Trigonal Co3Rh from first principles

This crystal was modelled from Ru3Rh (R-3m; itself made from Ru by substitution) by replacing Ru by Co.

How was it computed?
We optimised the atoms and lattice with plane-wave PBE in VASP, keeping the symmetry. For comparison we relaxed it with the machine-learned potential MACE-MPA-0.

Computing times, on virtual CPUs of a shared server
Method | k-points | One run
PBE (VASP) | 15×15×15 | 3.5 min on 4 CPUs
MACE-MPA-0 | n/a | under 1 s on 1 CPU
One run is the wall time to compute the 4-atom cell from scratch, at fixed geometry with those k-points, plus any analysis of its bands, orbitals and charges, which differs between methods.

The plasma energy is the unscreened one, from the bands' slopes on the Fermi surface, which was sampled on a fine grid of its own, and not on the k-mesh. It is not the plasmon's energy, which is shifted by transitions between bands. Among metals that have been measured, Drude fits to optical data mostly come within 10% of such values for simple and noble metals. They are up to about 40% lower for transition metals and their compounds, and lower still for strongly correlated ones. The mean over directions is a root mean square. Bulk Co3Rh was computed with parallel spins. At its relaxed geometry under PBE, the lower of two antiparallel starts ends within 15 meV per magnetic atom, so the true order is left open.

Where are the atoms?
The crystal is trigonal (R-3m). Its primitive cell in POSCAR format:
Co3Rh
1.0
1.2926 2.2388 0
-1.2926 2.2388 0
0 -1.4925 8.2601
Co Rh
3 1
Direct
0.2463 0.2463 0.7388
0.5 0.5 0.5
0.7537 0.7537 0.2612
0 0 0

What is known of its stability?
At 0 K, MACE-MPA-0 finds no imaginary vibration in a supercell of 64 atoms. In PBE it is unstable against its elements.

What does the calculation predict?
Property | PBE | MACE-MPA-0
Formation energy (eV/atom) | 0.071 | 0.078
Spin moment per atom (μB) | 1.44 | n/a
Volume per atom (Å³) | 11.95 | 12.04
Drude plasma energy (mean over directions), in eV | 6.47 | n/a

It has no band gap in PBE, and the states at the Fermi level are mainly Co d and Rh d.